Relaxed structures: BaPd2CTe

One point defect at a time was put into BaPd2CTe: C vacancy; Te vacancy. The perfect cell has 30 atoms. Its lattice was held, and the atoms relaxed.

BaPd2CTe (Pmm2), relaxed in PBEsol (VASP):
{"group": "Pmm2", "cell": {"a": 3.912, "b": 3.912, "c": 6.728}, "sites": [["Ba", "1a", 0, 0, 0.9459], ["C", "1d", 0.5, 0.5, 0.6882], ["Pd", "1b", 0, 0.5, 0.5558], ["Pd", "1c", 0.5, 0, 0.5555], ["Te", "1d", 0.5, 0.5, 0.2546]]}

A neutral C vacancy in BaPd2CTe (Pmm2), 30-atom cell, relaxed in PBEsol (VASP):
29
Lattice="3.9123 6.7284 -3.9123 -3.9123 6.7284 3.9123 3.9123 0 7.8247" pbc="T T T"
Te 1.956 4.68 -1.956
C 1.956 8.826 -1.956
Ba 3.874 7.062 -0.038
Pd 1.973 9.737 -0.018
Ba -0.08 0.292 0.093
Pd 1.926 2.946 0.079
C 1.939 2.156 1.956
Pd -0.038 3.031 1.959
Te -1.956 5.091 1.956
Te 1.965 5.093 1.996
C 1.969 8.85 1.954
Pd 0.099 9.668 1.952
Pd 3.912 9.716 1.956
Te 1.995 11.778 1.965
Pd 1.92 3.01 3.884
Ba 0.017 7.119 3.934
Pd 1.992 9.738 3.94
Ba 3.951 7.062 3.95
Te 1.947 11.821 5.829
C 1.943 2.122 5.87
Pd 3.814 2.94 5.873
Te 1.917 5.05 5.859
C 1.974 8.884 5.869
Pd 0 9.765 5.869
Pd 3.951 9.759 5.866
Ba 3.993 7.02 7.732
Pd 1.986 9.674 7.745
Pd 1.939 3.009 7.843
Ba -0.017 7.119 7.803

A neutral Te vacancy in BaPd2CTe (Pmm2), 30-atom cell, relaxed in PBEsol (VASP):
29
Lattice="3.9123 6.7284 -3.9123 -3.9123 6.7284 3.9123 3.9123 0 7.8247" pbc="T T T"
C 1.956 8.712 -1.956
Ba 0.101 7.096 -0.082
Pd 1.973 2.921 -0.001
Ba 3.885 7.164 0.029
Pd 1.952 9.768 -0.012
Te 1.987 4.991 1.848
C 2.025 8.833 1.919
Pd -0.001 9.662 1.95
C 1.911 2.086 1.995
Pd -0.002 3.017 1.964
Te -1.956 5.088 1.956
C -1.956 9.14 1.956
Pd 3.912 9.809 1.956
Te 1.8 11.77 1.967
Pd 1.974 2.97 3.921
Ba 0.044 6.964 3.915
Ba 3.94 7.164 3.884
Pd 1.938 9.698 3.903
C 2.001 8.814 5.829
C 1.887 2.104 5.906
Pd 3.914 2.934 5.875
Te 2.113 5.041 5.858
Pd 0 9.598 5.869
Pd 3.914 9.746 5.861
Te 1.926 11.72 5.977
Pd 1.96 3.04 7.836
Ba -0.044 6.964 7.822
Pd 1.939 9.649 7.826
Ba 3.812 0.368 7.907
